Relaxed structures: RuCoNiSi6

In RuCoNiSi6, every Ru atom was replaced by V, Mo or Ir. Each began in the structure of RuCoNiSi6, and the atoms and the lattice relaxed within its symmetry.

MoCoNiSi6 (I4mm), relaxed in PBEsol (VASP):
{"group": "I4mm", "cell": {"a": 3.616, "c": 18.74}, "sites": [["Co", "2a", 0, 0, 0.6585], ["Mo", "2a", 0, 0, 0.3338], ["Ni", "2a", 0, 0, 0.0079], ["Si", "4b", 0, 0.5, 0.0854], ["Si", "4b", 0, 0.5, 0.2334], ["Si", "4b", 0, 0.5, 0.4311]]}

IrCoNiSi6 (I4mm), relaxed in PBEsol (VASP):
{"group": "I4mm", "cell": {"a": 3.826, "c": 16.648}, "sites": [["Co", "2a", 0, 0, 0.6612], ["Ir", "2a", 0, 0, 0.334], ["Ni", "2a", 0, 0, 0.0046], ["Si", "4b", 0, 0.5, 0.085], ["Si", "4b", 0, 0.5, 0.2411], ["Si", "4b", 0, 0.5, 0.424]]}
